Computed properties of Sr2ZnAs2 (P3m1)

Sr2ZnAs2 was built from Mg2ZnAs2 (P3m1) by replacing Mg by Sr.

How was it computed?
We optimised the atoms and lattice with plane-wave PBEsol in Quantum ESPRESSO, keeping the symmetry. We then ran the hybrid HSE06 (VASP) on the result. For comparison we relaxed it with the machine-learned potential PET-OMat-S and r2SCAN (VASP).

Computing times, on virtual CPUs of a shared Intel Xeon server
Method | k-points | One run
PBEsol (Quantum ESPRESSO) | 7×7×4 | 3.4 min on 1 CPU
r2SCAN (VASP) | 7×7×4 | not given
TASK (VASP) | 7×7×4 | not given
N12-SX (VASP) | 4×4×2 | not given
HSE06 (VASP) | 4×4×2 | not given
PET-OMat-S | n/a | under 1 s on 1 CPU
One run is the wall time to compute the 5-atom cell from scratch, at fixed geometry with those k-points, plus any analysis of its bands, orbitals and charges, which differs between methods.

The cell's proportions changed by 23% as it relaxed.

Where are the atoms?
data_Sr2ZnAs2
_symmetry_space_group_name_H-M 'P3m1'
_symmetry_Int_Tables_number 156
_cell_length_a 4.371
_cell_length_b 4.371
_cell_length_c 8.666
_cell_angle_alpha 90
_cell_angle_beta 90
_cell_angle_gamma 120
loop_
_atom_site_label
_atom_site_fract_x
_atom_site_fract_y
_atom_site_fract_z
Sr1 0.3333 0.6667 0.0012
Sr2 0.6667 0.3333 0.3748
Zn1 0 0 0.6563
As1 0.3333 0.6667 0.6356
As2 0 0 0.1798

What does the calculation predict?
Band gap (eV): PBEsol gives 0.00, HSE06 gives 0.26, r2SCAN gives 0.00
Formation energy (eV/atom): PBEsol gives −0.827, PET-OMat-S gives −0.841, r2SCAN gives −1.021
Volume per atom (Å³): PBEsol gives 28.68, PET-OMat-S gives 30.13, r2SCAN gives 29.65
Bulk modulus (GPa): PBEsol gives 38, PET-OMat-S gives 31
Shear modulus (GPa): PBEsol gives 13, PET-OMat-S gives 17
Debye temperature from elasticity (K): PBEsol gives 187, PET-OMat-S gives 210

It has no band gap in PBEsol.

What is known of its stability?
At 0 K, PBEsol finds no imaginary vibration at the zone centre.